Relaxed structures: Pd2Co3Ni2

In Pd2Co3Ni2, every Co atom was replaced by Fe, Cu or Ir. Each began in the structure of Pd2Co3Ni2, and the atoms and the lattice relaxed within its symmetry.

Pd2Fe3Ni2 (R3m), spin-polarized, relaxed in PBEsol:
{"group": "R3m", "cell": {"a": 2.602, "c": 43.72}, "sites": [["Fe", "3a", 0, 0, 0.1407], ["Fe", "3a", 0, 0, 0.2837], ["Fe", "3a", 0, 0, 0.7169], ["Ni", "3a", 0, 0, 0.4287], ["Ni", "3a", 0, 0, 0.573], ["Pd", "3a", 0, 0, 0.0004], ["Pd", "3a", 0, 0, 0.8565]]}

Pd2Cu3Ni2 (R3m), spin-polarized, relaxed in PBEsol:
{"group": "R3m", "cell": {"a": 2.603, "c": 43.432}, "sites": [["Cu", "3a", 0, 0, 0.1404], ["Cu", "3a", 0, 0, 0.2842], ["Cu", "3a", 0, 0, 0.717], ["Ni", "3a", 0, 0, 0.4287], ["Ni", "3a", 0, 0, 0.5724], ["Pd", "3a", 0, 0, 0.0006], ["Pd", "3a", 0, 0, 0.8568]]}

Pd2Ir3Ni2 (R3m), relaxed in PBEsol:
{"group": "R3m", "cell": {"a": 2.682, "c": 44.652}, "sites": [["Ir", "3a", 0, 0, 0.1407], ["Ir", "3a", 0, 0, 0.2826], ["Ir", "3a", 0, 0, 0.7176], ["Ni", "3a", 0, 0, 0.4292], ["Ni", "3a", 0, 0, 0.5717], ["Pd", "3a", 0, 0, 0.0001], ["Pd", "3a", 0, 0, 0.8582]]}

Pd2Ir3Ni2 (R3m), held on the lattice of Pd2Co3Ni2, relaxed in r2SCAN:
{"group": "R3m", "cell": {"a": 2.584, "c": 43.872}, "sites": [["Ir", "3a", 0, 0, 0.1408], ["Ir", "3a", 0, 0, 0.2824], ["Ir", "3a", 0, 0, 0.7177], ["Ni", "3a", 0, 0, 0.4293], ["Ni", "3a", 0, 0, 0.5713], ["Pd", "3a", 0, 0, 0], ["Pd", "3a", 0, 0, 0.8586]]}

Pd2Ir3Ni2 (R3m), held on the lattice of Pd2Co3Ni2, relaxed in PBEsol:
{"group": "R3m", "cell": {"a": 2.572, "c": 43.321}, "sites": [["Ir", "3a", 0, 0, 0.1411], ["Ir", "3a", 0, 0, 0.2825], ["Ir", "3a", 0, 0, 0.7174], ["Ni", "3a", 0, 0, 0.4293], ["Ni", "3a", 0, 0, 0.5712], ["Pd", "3a", 0, 0, 0.8585], ["Pd", "3a", 0, 0, 0]]}
